Relaxed structures: PtCuAl4

Hydrostatic pressure was applied to PtCuAl4. The atoms and the lattice relaxed at each pressure.

PtCuAl4 (P4/mmm), unstable to distortion according to a learned potential, relaxed in PBE (GPAW):
{"group": "P4/mmm", "cell": {"a": 4.231, "c": 5.761}, "sites": [["Al", "4i", 0, 0.5, 0.2445], ["Cu", "1a", 0, 0, 0], ["Pt", "1b", 0, 0, 0.5]]}

PtCuAl4 (P4/mmm), at 2 GPa, relaxed in PBE (GPAW):
{"group": "P4/mmm", "cell": {"a": 4.198, "c": 5.743}, "sites": [["Al", "4i", 0, 0.5, 0.2438], ["Cu", "1a", 0, 0, 0], ["Pt", "1b", 0, 0, 0.5]]}

PtCuAl4 (P4/mmm), at 4 GPa, relaxed in PBE (GPAW):
{"group": "P4/mmm", "cell": {"a": 4.169, "c": 5.725}, "sites": [["Al", "4i", 0, 0.5, 0.2432], ["Cu", "1a", 0, 0, 0], ["Pt", "1b", 0, 0, 0.5]]}

PtCuAl4 (P4/mmm), at 6 GPa, relaxed in PBE (GPAW):
{"group": "P4/mmm", "cell": {"a": 4.143, "c": 5.708}, "sites": [["Al", "4i", 0, 0.5, 0.2427], ["Cu", "1a", 0, 0, 0], ["Pt", "1b", 0, 0, 0.5]]}
